Computed properties of Ir2Co8NiPt (C2)

This crystal was derived from IrCo4Ni (C2; itself made from Co by substitution) by replacing 50% of the Ni by Pt in an ordered pattern.

Method
Structure relaxed by PBEsol in the program VASP. Also run on that structure: r2SCAN (VASP). Relaxed separately: the machine-learned potential MACE-MPA-0.

Computing times, on virtual CPUs of a shared Intel Xeon server
Method | k-points | One run
PBEsol (VASP) | 7×6×6 | not given
r2SCAN (VASP) | 7×6×6 | not given
MACE-MPA-0 | n/a | under 1 s on 1 CPU
PBEsol+DMFT (w2dynamics) | 8×6×6 | 17 min on 16 CPUs
One run is the wall time to compute the 12-atom cell from scratch, at fixed geometry with those k-points, plus any analysis of its bands, orbitals and charges, which differs between methods. DMFT's k-points and times are for primitive cells, which can have fewer atoms, and one run covers its bands and all the iterations of its loop.

The density of states is a broadened average over interpolated bands, and can be 20% or more from the value at the Fermi level itself. The spins were started parallel, and another order may lie lower.

Structure
data_Ir2Co8NiPt
_symmetry_space_group_name_H-M 'C2'
_symmetry_Int_Tables_number 5
_cell_length_a 8.392
_cell_length_b 7.622
_cell_length_c 4.4
_cell_angle_alpha 90
_cell_angle_beta 100.13
_cell_angle_gamma 90
loop_
_atom_site_label
_atom_site_fract_x
_atom_site_fract_y
_atom_site_fract_z
Co1 0 0.8298 0.5
Co2 0 0.3379 0
Co3 0.2533 0.1714 0.242
Co4 0.2461 0.4952 0.2439
Co5 0.2472 0.8335 0.249
Pt1 0 0.1672 0.5
Ni1 0 0.6656 0
Ir1 0 0.9917 0
Ir2 0 0.5076 0.5

Properties
Property | PBEsol | MACE-MPA-0 | r2SCAN
Formation energy (eV/atom) | 0.034 | 0.033 | n/a
Spin moment per atom (μB) | 1.18 | n/a | 1.42
Volume per atom (Å³) | 11.54 | 12.17 | n/a
Bulk modulus (GPa) | n/a | 220 | n/a
Density of states within 0.4 eV of E_F (states/eV per atom) | 1.33 | n/a | 0.93

It has no band gap in PBEsol, and the states at the Fermi level are mainly Co d. Dynamical mean-field theory (PBEsol+DMFT in w2dynamics; U = 7.3 eV and J = 0.88 eV on Co d; U = 8.5 eV and J = 0.93 eV on Ni d) describes the paramagnet at 600 K. Such results depend on U and J. The paramagnet is a Fermi liquid. It has a mass enhancement of 2.0 and unscreened d moments of up to 0.8 μB.

Stability
At 0 K, MACE-MPA-0 finds no imaginary vibration in a supercell of 24 atoms. In PBEsol it is unstable against its elements.